Relaxed structures: Y2ZrRh3

In Y2ZrRh3, one Y atom in 12 was replaced by Sr or Dy. All runs used one cell of 36 atoms, in which the atoms and the lattice relaxed.

Y2ZrRh3 (P-3m1), relaxed in PBEsol:
{"group": "P-3m1", "cell": {"a": 4.706, "c": 5.835}, "sites": [["Rh", "1b", 0, 0, 0.5], ["Rh", "2d", "1/3", "2/3", 0.1428], ["Y", "2d", "1/3", "2/3", 0.664], ["Zr", "1a", 0, 0, 0]]}

Y2ZrRh3 (P-3m1), relaxed in r2SCAN+SOC:
{"group": "P-3m1", "cell": {"a": 4.747, "c": 5.9}, "sites": [["Rh", "1b", 0, 0, 0.5], ["Rh", "2d", "1/3", "2/3", 0.1418], ["Y", "2d", "1/3", "2/3", 0.6647], ["Zr", "1a", 0, 0, 0]]}

Y2ZrRh3 (P-3m1), relaxed in HSE06:
{"group": "P-3m1", "cell": {"a": 4.735, "c": 5.885}, "sites": [["Rh", "1b", 0, 0, 0.5], ["Rh", "2d", "1/3", "2/3", 0.1411], ["Y", "2d", "1/3", "2/3", 0.6649], ["Zr", "1a", 0, 0, 0]]}

Sr substituting for Y in Y2ZrRh3 (P-3m1), 1 in 12, relaxed in r2SCAN:
{"group": "P31m", "cell": {"a": 8.228, "c": 11.854}, "sites": [["Rh", "1a", 0, 0, 0.0794], ["Rh", "1a", 0, 0, 0.5607], ["Rh", "2b", "1/3", "2/3", 0.0737], ["Rh", "2b", "1/3", "2/3", 0.5716], ["Rh", "3c", 0, 0.3345, 0.2494], ["Rh", "3c", 0, 0.3492, 0.7424], ["Rh", "3c", 0, 0.6555, 0.934], ["Rh", "3c", 0, 0.6651, 0.4284], ["Sr", "1a", 0, 0, 0.8308], ["Y", "1a", 0, 0, 0.3313], ["Y", "2b", "1/3", "2/3", 0.3331], ["Y", "2b", "1/3", "2/3", 0.8324], ["Y", "3c", 0, 0.6667, 0.1688], ["Y", "3c", 0, 0.6722, 0.6674], ["Zr", "3c", 0, 0.3339, 0.0014], ["Zr", "3c", 0, 0.3352, 0.5002]]}

Sr substituting for Y in Y2ZrRh3 (P-3m1), 1 in 12, relaxed in PBEsol:
{"group": "P31m", "cell": {"a": 8.157, "c": 11.735}, "sites": [["Rh", "1a", 0, 0, 0.0787], ["Rh", "1a", 0, 0, 0.5604], ["Rh", "2b", "1/3", "2/3", 0.0737], ["Rh", "2b", "1/3", "2/3", 0.5719], ["Rh", "3c", 0, 0.3345, 0.2494], ["Rh", "3c", 0, 0.3498, 0.7428], ["Rh", "3c", 0, 0.6557, 0.9339], ["Rh", "3c", 0, 0.6652, 0.4285], ["Sr", "1a", 0, 0, 0.8301], ["Y", "1a", 0, 0, 0.3306], ["Y", "2b", "1/3", "2/3", 0.3328], ["Y", "2b", "1/3", "2/3", 0.8322], ["Y", "3c", 0, 0.6665, 0.1691], ["Y", "3c", 0, 0.673, 0.6681], ["Zr", "3c", 0, 0.3332, 0.0011], ["Zr", "3c", 0, 0.3354, 0.5002]]}

Sr substituting for Y in Y2ZrRh3 (P-3m1), 1 in 12, relaxed in r2SCAN+SOC:
{"group": "P31m", "cell": {"a": 8.229, "c": 11.854}, "sites": [["Rh", "1a", 0, 0, 0.0794], ["Rh", "1a", 0, 0, 0.5608], ["Rh", "2b", "1/3", "2/3", 0.0737], ["Rh", "2b", "1/3", "2/3", 0.5716], ["Rh", "3c", 0, 0.3345, 0.2494], ["Rh", "3c", 0, 0.3492, 0.7425], ["Rh", "3c", 0, 0.6555, 0.9339], ["Rh", "3c", 0, 0.6652, 0.4284], ["Sr", "1a", 0, 0, 0.8308], ["Y", "1a", 0, 0, 0.3313], ["Y", "2b", "1/3", "2/3", 0.3331], ["Y", "2b", "1/3", "2/3", 0.8324], ["Y", "3c", 0, 0.6667, 0.1688], ["Y", "3c", 0, 0.6721, 0.6674], ["Zr", "3c", 0, 0.334, 0.0014], ["Zr", "3c", 0, 0.3352, 0.5002]]}

Sr substituting for Y in Y2ZrRh3 (P-3m1), 1 in 12, relaxed in HSE06:
{"group": "P31m", "cell": {"a": 8.209, "c": 11.822}, "sites": [["Rh", "1a", 0, 0, 0.0793], ["Rh", "1a", 0, 0, 0.5602], ["Rh", "2b", "1/3", "2/3", 0.0738], ["Rh", "2b", "1/3", "2/3", 0.5714], ["Rh", "3c", 0, 0.3345, 0.2494], ["Rh", "3c", 0, 0.3493, 0.7422], ["Rh", "3c", 0, 0.6553, 0.9345], ["Rh", "3c", 0, 0.6649, 0.4284], ["Sr", "1a", 0, 0, 0.8308], ["Y", "1a", 0, 0, 0.3314], ["Y", "2b", "1/3", "2/3", 0.3332], ["Y", "2b", "1/3", "2/3", 0.8326], ["Y", "3c", 0, 0.6669, 0.1687], ["Y", "3c", 0, 0.6719, 0.6673], ["Zr", "3c", 0, 0.3343, 0.0015], ["Zr", "3c", 0, 0.335, 0.5002]]}
